Crystal record: SrCaSn4Se6 (C2/m)

This crystal was modelled from CaSn2Se3 (Immm) by replacing 50% of the Ca by Sr in an ordered pattern.

r2SCAN: meta-GGA DFT (our DFT code), gave the structure
HSE06: hybrid DFT (VASP), at the r2SCAN geometry
PBEsol: plane-wave DFT (our DFT code), relaxed for itself

Computing times, on virtual CPUs of a shared AMD EPYC server
Method | k-points | One run
r2SCAN (our DFT code) | 4×4×4 | 92 s on 1 CPU
PBEsol (our DFT code) | 4×4×4 | 63 s on 1 CPU
r2SCAN+rVV10 (VASP) | 4×4×4 | not given
rMS-RPBEl (VASP) | 4×4×4 | not given
HSE06 (VASP) | 2×2×2 | not given
HSE03 (our DFT code) | 2×2×2 | 58 s on 1 CPU
One run is the wall time to compute the 12-atom cell from scratch, at fixed geometry with those k-points, plus any analysis of its bands, orbitals and charges, which differs between methods.

Band gap (eV): r2SCAN gives 0.78, HSE06 gives 0.99, PBEsol gives 0.44
Formation energy (eV/atom): r2SCAN gives −1.035, PBEsol gives −0.962
Volume per atom (Å³): r2SCAN gives 28.18, PBEsol gives 27.03
Bulk modulus (GPa): PBEsol gives 52
Harmonic-mean hole mass (m_e): r2SCAN gives 0.16, PBEsol gives 0.13
Shear modulus (GPa): PBEsol gives 27

In r2SCAN the gap is indirect; the valence edge is mainly Se p and Sn s; the conduction edge is mainly Sn p.

At 0 K, r2SCAN finds it unstable, with imaginary vibration at the zone centre (down to 49i cm⁻¹), though PBEsol finds no imaginary vibration at the zone centre.

{"space_group": "C2/m (No. 12)", "abc_angstrom": [7.47, 12.889, 7.423], "angles": [90, 108.86, 90], "sites": [["Sr", "2a", 0, 0, 0], ["Ca", "2d", 0, 0.5, 0.5], ["Se", "4i", 0.7351, 0, 0.2429], ["Se", "8j", 0.2619, 0.1661, 0.2615], ["Sn", "4h", 0, 0.1749, 0.5], ["Sn", "4g", 0, 0.3418, 0]]}

Sr has 6 Se at 3.08 to 3.12 Å; Ca has 6 Se at 2.97 to 2.98 Å; Sn has 6 Se at 2.91 to 3.20 Å.